Hexagonal Gd3RuIr from first principles

The starting structure is that of Er3Ru2 (P63/m), with Er replaced by Gd, and the Ru on one of its sites replaced by Ir.

VASP relaxed the atoms and the lattice in PBE+U, with PBE PAW potentials (Ru_pv, Gd, Ir), a 520 eV cutoff, Gaussian smearing of 0.1 eV, U = 6 eV on Gd f and 4×4×6 k-points along the computed cell's own vectors. The spins are collinear and spin–orbit coupling is left out, so no moment has an orbital part. An atom's moment is the part within a sphere round it, so the atoms' moments needn't add up to the cell's. In a test, a search of spin orders like the one below ended with antiparallel spins for three in four known antiferromagnets, and with parallel ones for seven in eight ferromagnets.

Computing times, on virtual CPUs of a shared Intel Xeon server
Method | k-points | Work | Runs | Total CPU time
PBE+U (VASP) | 4×4×6 | 1 cell of 10 atoms, relaxed | 6 | 61 h
A total includes any relaxation, mostly from another method's geometry, and further runs for band edges, spin states, other properties or references, whose cells and meshes can differ.

The PBE+U formation energy is against the pure elements, each relaxed by the same method, and has no fitted corrections. In a test on known compounds, such values lay typically 0.05 eV per atom from measured enthalpies, and over 0.18 in one case of ten. It doesn't show whether the crystal is stable against other compounds.

Property | Method and value
Net spin moment of the 10-atom cell | PBE+U gives 43.90 μB
Formation energy | PBE+U gives −0.425 eV/atom
Volume | PBE+U gives 24.55 Å³ per atom

In PBE+U the state given has parallel spins, and no gap or one of under 0.1 eV. Its spins started with sizes of 7 μB on Gd. The crystal was first relaxed from a start with parallel spins, and two other patterns of signs were then tried at that geometry. The first state is the one given. The nearest other had antiparallel spins that cancel, and lay 3 meV per atom of Gd above it. So small a difference leaves the true order open. The relaxation kept the symmetry of the atoms and their starting spins. Any distortions of under 0.02 Å were then averaged out.

The crystal is hexagonal (P63/m). Its 10-atom cell in extended XYZ format, in Å:
10
Lattice="7.718 0 0 -3.859 6.684 0 0 0 4.758" pbc="T T T"
Ru 0 0 2.379
Ru 0 0 0
Gd 2.965 4.14 1.189
Gd 1.209 6.186 3.568
Gd 5.961 2.046 1.189
Gd -2.102 4.638 3.568
Gd 0.894 2.544 3.568
Gd 2.65 0.498 1.189
Ir 3.859 2.228 3.568
Ir 0 4.456 1.189

Spin moments in μB, in the same order of atoms:
PBE+U: −0.13 −0.13 6.98 6.98 6.98 6.98 6.98 6.98 −0.14 −0.14